Relaxed structures: Pb2CdSn3S6

In Pb2CdSn3S6, one Cd atom in 4 was replaced by Al, Zn or In. All runs used one cell of 48 atoms, in which the atoms and the lattice relaxed.

Pb2CdSn3S6 (P-1), relaxed in PBEsol:
{"group": "P-1", "cell": {"a": 4.098, "b": 8.187, "c": 9.099, "alpha": 103.52, "beta": 103.01, "gamma": 90.01}, "sites": [["Cd", "1c", 0, 0.5, 0], ["Pb", "2i", 0.3348, 0.1686, 0.6695], ["S", "2i", 0.1488, 0.571, 0.297], ["S", "2i", 0.1641, 0.0889, 0.3278], ["S", "2i", 0.494, 0.7429, 0.9882], ["Sn", "1a", 0, 0, 0], ["Sn", "2i", 0.3388, 0.663, 0.6776]]}

Pb2CdSn3S6 (P-1), relaxed in HSE06:
{"group": "P-1", "cell": {"a": 4.145, "b": 8.33, "c": 9.223, "alpha": 102.86, "beta": 102.97, "gamma": 90.0}, "sites": [["Cd", "1c", 0, 0.5, 0], ["Pb", "2i", 0.3335, 0.1655, 0.6669], ["S", "2i", 0.1452, 0.5614, 0.291], ["S", "2i", 0.1635, 0.0773, 0.3275], ["S", "2i", 0.4945, 0.7467, 0.989], ["Sn", "1a", 0, 0, 0], ["Sn", "2i", 0.3444, 0.6615, 0.6887]]}

Al substituting for Cd in Pb2CdSn3S6 (P-1), 1 in 4, relaxed in PBEsol:
{"group": "P-1", "cell": {"a": 10.64, "b": 10.783, "c": 11.549, "alpha": 75.06, "beta": 74.99, "gamma": 65.25}, "sites": [["Al", "1f", 0.5, 0, 0.5], ["Cd", "1c", 0, 0.5, 0], ["Cd", "2i", 0.249, 0.2499, 0.7518], ["Pb", "2i", 0.0814, 0.0894, 0.5811], ["Pb", "2i", 0.1664, 0.6627, 0.1677], ["Pb", "2i", 0.3341, 0.8369, 0.3285], ["Pb", "2i", 0.4149, 0.4146, 0.9193], ["S", "2i", 0.0124, 0.5045, 0.746], ["S", "2i", 0.0782, 0.093, 0.3268], ["S", "2i", 0.1015, 0.1015, 0.824], ["S", "2i", 0.1472, 0.6474, 0.9264], ["S", "2i", 0.1743, 0.6516, 0.4241], ["S", "2i", 0.2442, 0.243, 0.0012], ["S", "2i", 0.2774, 0.2351, 0.4984], ["S", "2i", 0.3309, 0.8417, 0.0709], ["S", "2i", 0.3604, 0.8704, 0.5625], ["S", "2i", 0.3991, 0.3955, 0.6767], ["S", "2i", 0.4202, 0.4083, 0.1743], ["S", "2i", 0.4937, 0.9943, 0.7324], ["Sn", "1d", 0.5, 0, 0], ["Sn", "1g", 0, 0.5, 0.5], ["Sn", "2i", 0.0826, 0.0924, 0.0766], ["Sn", "2i", 0.1692, 0.6562, 0.6744], ["Sn", "2i", 0.2515, 0.248, 0.2515], ["Sn", "2i", 0.3324, 0.8425, 0.8238], ["Sn", "2i", 0.4205, 0.4046, 0.4242]]}

Zn substituting for Cd in Pb2CdSn3S6 (P-1), 1 in 4, relaxed in PBEsol:
{"group": "P-1", "cell": {"a": 10.669, "b": 10.79, "c": 11.569, "alpha": 75.0, "beta": 74.91, "gamma": 65.26}, "sites": [["Cd", "1c", 0, 0.5, 0], ["Cd", "2i", 0.2503, 0.2483, 0.7504], ["Pb", "2i", 0.0858, 0.0866, 0.5814], ["Pb", "2i", 0.1657, 0.6649, 0.1674], ["Pb", "2i", 0.3356, 0.8364, 0.3321], ["Pb", "2i", 0.4146, 0.4152, 0.918], ["S", "2i", 0.0119, 0.5054, 0.7482], ["S", "2i", 0.081, 0.0911, 0.3272], ["S", "2i", 0.1021, 0.1003, 0.8248], ["S", "2i", 0.1475, 0.6482, 0.9262], ["S", "2i", 0.1703, 0.6574, 0.4232], ["S", "2i", 0.2423, 0.2454, 0.0009], ["S", "2i", 0.2576, 0.2537, 0.4989], ["S", "2i", 0.3305, 0.84, 0.076], ["S", "2i", 0.3663, 0.8685, 0.5651], ["S", "2i", 0.3969, 0.3975, 0.6758], ["S", "2i", 0.4177, 0.4099, 0.1725], ["S", "2i", 0.4931, 0.9952, 0.7513], ["Sn", "1d", 0.5, 0, 0], ["Sn", "1g", 0, 0.5, 0.5], ["Sn", "2i", 0.0843, 0.0927, 0.0772], ["Sn", "2i", 0.1677, 0.656, 0.6739], ["Sn", "2i", 0.2511, 0.2482, 0.2511], ["Sn", "2i", 0.3359, 0.844, 0.8244], ["Sn", "2i", 0.4149, 0.4047, 0.4247], ["Zn", "1f", 0.5, 0, 0.5]]}

In substituting for Cd in Pb2CdSn3S6 (P-1), 1 in 4, relaxed in PBEsol:
{"group": "P-1", "cell": {"a": 10.716, "b": 10.794, "c": 11.57, "alpha": 74.73, "beta": 74.62, "gamma": 65.13}, "sites": [["Cd", "1g", 0, 0.5, 0.5], ["Cd", "2i", 0.2482, 0.2506, 0.7497], ["In", "1d", 0.5, 0, 0], ["Pb", "2i", 0.083, 0.0857, 0.5829], ["Pb", "2i", 0.1658, 0.6634, 0.6671], ["Pb", "2i", 0.3327, 0.8349, 0.8324], ["Pb", "2i", 0.4164, 0.4159, 0.9163], ["S", "2i", 0.0042, 0.5076, 0.249], ["S", "2i", 0.0874, 0.084, 0.328], ["S", "2i", 0.0957, 0.105, 0.8262], ["S", "2i", 0.1527, 0.6449, 0.4242], ["S", "2i", 0.1605, 0.6657, 0.9231], ["S", "2i", 0.2496, 0.2398, 0.9997], ["S", "2i", 0.254, 0.2582, 0.499], ["S", "2i", 0.3381, 0.8353, 0.576], ["S", "2i", 0.3439, 0.8497, 0.0767], ["S", "2i", 0.4021, 0.3944, 0.6739], ["S", "2i", 0.4117, 0.4147, 0.1715], ["S", "2i", 0.4974, 0.9918, 0.2478], ["Sn", "1c", 0, 0.5, 0], ["Sn", "1f", 0.5, 0, 0.5], ["Sn", "2i", 0.0886, 0.0862, 0.0787], ["Sn", "2i", 0.1609, 0.666, 0.1718], ["Sn", "2i", 0.248, 0.253, 0.2518], ["Sn", "2i", 0.3402, 0.8352, 0.3297], ["Sn", "2i", 0.4091, 0.4141, 0.4233]]}
